Relaxed structures: ZrSiO4

Biaxial strain was applied to ZrSiO4 in the (100) plane. Positive strain is tensile. The atoms and the rest of the lattice relaxed, so that the only stress is the imposed one.

ZrSiO4 (I41/amd), -1.5% biaxial strain in the (100) plane, relaxed in PBE (Quantum ESPRESSO):
{"group": "Imma", "cell": {"a": 6.578, "b": 6.734, "c": 5.934}, "sites": [["O", "8h", 0, 0.0661, 0.8058], ["O", "8i", 0.1848, 0.25, 0.4449], ["Si", "4e", 0, 0.25, 0.6277], ["Zr", "4e", 0, 0.25, 0.1262]]}

ZrSiO4 (I41/amd), +1.5% biaxial strain in the (100) plane, relaxed in PBE (Quantum ESPRESSO):
{"group": "Imma", "cell": {"a": 6.625, "b": 6.779, "c": 6.115}, "sites": [["O", "8h", 0, 0.0672, 0.8051], ["O", "8i", 0.1839, 0.25, 0.4453], ["Si", "4e", 0, 0.25, 0.6274], ["Zr", "4e", 0, 0.25, 0.126]]}

ZrSiO4 (I41/amd), +3% biaxial strain in the (100) plane, relaxed in PBE (Quantum ESPRESSO):
{"group": "Imma", "cell": {"a": 6.573, "b": 6.879, "c": 6.206}, "sites": [["O", "8h", 0, 0.0683, 0.8045], ["O", "8i", 0.1842, 0.25, 0.4461], ["Si", "4e", 0, 0.25, 0.6295], ["Zr", "4e", 0, 0.25, 0.1268]]}

ZrSiO4 (I41/amd), +3% biaxial strain in the (100) plane, other dimensions held, relaxed in PBE (Quantum ESPRESSO):
{"group": "Imma", "cell": {"a": 6.679, "b": 6.879, "c": 6.206}, "sites": [["O", "8h", 0, 0.069, 0.8051], ["O", "8i", 0.183, 0.25, 0.4453], ["Si", "4e", 0, 0.25, 0.6277], ["Zr", "4e", 0, 0.25, 0.1256]]}
